Relaxed structures: SrNiO3

Biaxial strain was applied to SrNiO3 in the (11-20) plane. Positive strain is tensile. Indices refer to the conventional cell of the ordered crystal (P63mc). The atoms and the rest of the lattice relaxed, so that the only stress is the imposed one.

SrNiO3 (P63mc), relaxed in PBEsol (VASP):
{"group": "P6_3mc", "cell": {"a": 5.348, "c": 4.792}, "sites": [["Ni", "2a", 0, 0, 0.3234], ["O", "6c", 0.1542, 0.3085, 0.5751], ["Sr", "2b", "1/3", "2/3", 0.0018]]}

SrNiO3 (P63mc), -0.75% biaxial strain in the (11-20) plane, relaxed in HSE06 (VASP):
{"group": "Cmc2_1", "cell": {"a": 5.422, "b": 9.292, "c": 4.742}, "sites": [["Ni", "4a", 0, 0, 0.6778], ["O", "4a", 0, 0.1525, 0.4258], ["O", "8b", 0.2268, 0.0761, 0.9258], ["Sr", "4a", 0, 0.3334, 0.9942]]}

SrNiO3 (P63mc), -0.75% biaxial strain in the (11-20) plane, relaxed in PBEsol (VASP):
{"group": "Cmc2_1", "cell": {"a": 5.367, "b": 9.193, "c": 4.756}, "sites": [["Ni", "4a", 0, 0, 0.6782], ["O", "4a", 0, 0.1557, 0.4268], ["O", "8b", 0.2315, 0.0777, 0.9267], ["Sr", "4a", 0, 0.3334, 0.991]]}

SrNiO3 (P63mc), -0.75% biaxial strain in the (11-20) plane, relaxed in r2SCAN (VASP):
{"group": "Cmc2_1", "cell": {"a": 5.409, "b": 9.269, "c": 4.734}, "sites": [["Ni", "4a", 0, 0, 0.6814], ["O", "4a", 0, 0.1551, 0.4304], ["O", "8b", 0.2306, 0.0774, 0.9303], ["Sr", "4a", 0, 0.3334, 0.9771]]}

SrNiO3 (P63mc), -1.5% biaxial strain in the (11-20) plane, relaxed in HSE06 (VASP):
{"group": "Cmc2_1", "cell": {"a": 5.439, "b": 9.222, "c": 4.706}, "sites": [["Ni", "4a", 0, 0.0001, 0.6796], ["O", "4a", 0, 0.154, 0.428], ["O", "8b", 0.2269, 0.0766, 0.9279], ["Sr", "4a", 0, 0.3334, 0.9859]]}

SrNiO3 (P63mc), -1.5% biaxial strain in the (11-20) plane, relaxed in PBEsol (VASP):
{"group": "Cmc2_1", "cell": {"a": 5.387, "b": 9.123, "c": 4.72}, "sites": [["Ni", "4a", 0, 0.0001, 0.68], ["O", "4a", 0, 0.1573, 0.429], ["O", "8b", 0.2317, 0.0782, 0.9288], ["Sr", "4a", 0, 0.3336, 0.9827]]}

SrNiO3 (P63mc), -1.5% biaxial strain in the (11-20) plane, relaxed in r2SCAN (VASP):
{"group": "Cmc2_1", "cell": {"a": 5.428, "b": 9.199, "c": 4.698}, "sites": [["Ni", "4a", 0, 0, 0.6843], ["O", "4a", 0, 0.1566, 0.4337], ["O", "8b", 0.2308, 0.0779, 0.9336], ["Sr", "4a", 0, 0.3335, 0.9643]]}

SrNiO3 (P63mc), -2.25% biaxial strain in the (11-20) plane, relaxed in HSE06 (VASP):
{"group": "Cmc2_1", "cell": {"a": 5.457, "b": 9.152, "c": 4.67}, "sites": [["Ni", "4a", 0, 0.0001, 0.6825], ["O", "4a", 0, 0.1555, 0.4314], ["O", "8b", 0.2271, 0.0772, 0.9313], ["Sr", "4a", 0, 0.3335, 0.973]]}

SrNiO3 (P63mc), -2.25% biaxial strain in the (11-20) plane, relaxed in PBEsol (VASP):
{"group": "Cmc2_1", "cell": {"a": 5.407, "b": 9.054, "c": 4.684}, "sites": [["Ni", "4a", 0, 0.0001, 0.6825], ["O", "4a", 0, 0.1588, 0.4318], ["O", "8b", 0.2318, 0.0788, 0.9316], ["Sr", "4a", 0, 0.3337, 0.972]]}

SrNiO3 (P63mc), -2.25% biaxial strain in the (11-20) plane, other dimensions held, relaxed in HSE06 (VASP):
{"group": "Cmc2_1", "cell": {"a": 5.405, "b": 9.152, "c": 4.67}, "sites": [["Ni", "4a", 0, 0, 0.6903], ["O", "4a", 0, 0.1556, 0.4404], ["O", "8b", 0.229, 0.0773, 0.9404], ["Sr", "4a", 0, 0.3336, 0.9381]]}

SrNiO3 (P63mc), -2.25% biaxial strain in the (11-20) plane, other dimensions held, relaxed in PBEsol (VASP):
{"group": "Cmc2_1", "cell": {"a": 5.348, "b": 9.054, "c": 4.684}, "sites": [["Ni", "4a", 0, 0, 0.1911], ["O", "4a", 0, 0.1589, 0.4412], ["O", "8b", 0.234, 0.0789, 0.9413], ["Sr", "4a", 0, 0.3335, 0.9345]]}

SrNiO3 (P63mc), -2.25% biaxial strain in the (11-20) plane, other dimensions held, relaxed in r2SCAN (VASP):
{"group": "Cmc2_1", "cell": {"a": 5.392, "b": 9.129, "c": 4.662}, "sites": [["Ni", "4a", 0, 0, 0.1898], ["O", "4a", 0, 0.158, 0.4397], ["O", "8b", 0.2326, 0.0785, 0.9397], ["Sr", "4a", 0, 0.3336, 0.9405]]}
